Relaxed structures: MgRuIrSn

One point defect at a time was put into MgRuIrSn: Ru-on-Mg antisite; Ru vacancy. The perfect cell has 32 atoms. Its lattice was held, and the atoms relaxed.

A neutral Ru-on-Mg antisite in MgRuIrSn (F-43m), 32-atom cell, relaxed in r2SCAN (VASP):
{"group": "F-43m", "cell": {"a": 12.583}, "sites": [["Ir", "16e", 0.1246, 0.1246, 0.8754], ["Ir", "16e", 0.1262, 0.1262, 0.3738], ["Mg", "4b", 0, 0, 0.5], ["Mg", "24g", 0, 0.25, 0.75], ["Ru", "4a", 0, 0, 0], ["Ru", "16e", 0.1212, 0.1212, 0.1212], ["Ru", "16e", 0.1256, 0.1256, 0.6256], ["Sn", "4c", 0.25, 0.25, 0.25], ["Sn", "4d", 0.25, 0.25, 0.75], ["Sn", "24f", 0, 0, 0.2516]]}

A neutral Ru-on-Mg antisite in MgRuIrSn (F-43m), 32-atom cell, relaxed in PBEsol (VASP):
{"group": "F-43m", "cell": {"a": 12.539}, "sites": [["Ir", "16e", 0.1243, 0.1243, 0.8757], ["Ir", "16e", 0.1263, 0.1263, 0.3737], ["Mg", "4b", 0, 0, 0.5], ["Mg", "24g", 0, 0.25, 0.25], ["Ru", "4a", 0, 0, 0], ["Ru", "16e", 0.1209, 0.1209, 0.1209], ["Ru", "16e", 0.1256, 0.1256, 0.6256], ["Sn", "4c", 0.25, 0.25, 0.25], ["Sn", "4d", 0.25, 0.25, 0.75], ["Sn", "24f", 0, 0, 0.2517]]}

A neutral Ru vacancy in MgRuIrSn (F-43m), 32-atom cell, relaxed in r2SCAN (VASP):
{"group": "F-43m", "cell": {"a": 12.583}, "sites": [["Ir", "4a", 0, 0, 0], ["Ir", "4b", 0, 0, 0.5], ["Ir", "24g", 0.002, 0.25, 0.25], ["Mg", "16e", 0.1241, 0.1241, 0.1241], ["Mg", "16e", 0.1277, 0.1277, 0.6277], ["Ru", "4c", 0.25, 0.25, 0.25], ["Ru", "24f", 0, 0, 0.2498], ["Sn", "16e", 0.1242, 0.1242, 0.3758], ["Sn", "16e", 0.1263, 0.1263, 0.8737]]}

A neutral Ru vacancy in MgRuIrSn (F-43m), 32-atom cell, relaxed in PBEsol (VASP):
{"group": "F-43m", "cell": {"a": 12.539}, "sites": [["Ir", "4a", 0, 0, 0], ["Ir", "4b", 0, 0, 0.5], ["Ir", "24g", 0.0022, 0.25, 0.25], ["Mg", "16e", 0.1242, 0.1242, 0.1242], ["Mg", "16e", 0.1283, 0.1283, 0.6283], ["Ru", "4c", 0.25, 0.25, 0.25], ["Ru", "24f", 0, 0, 0.2499], ["Sn", "16e", 0.1242, 0.1242, 0.3758], ["Sn", "16e", 0.1262, 0.1262, 0.8738]]}
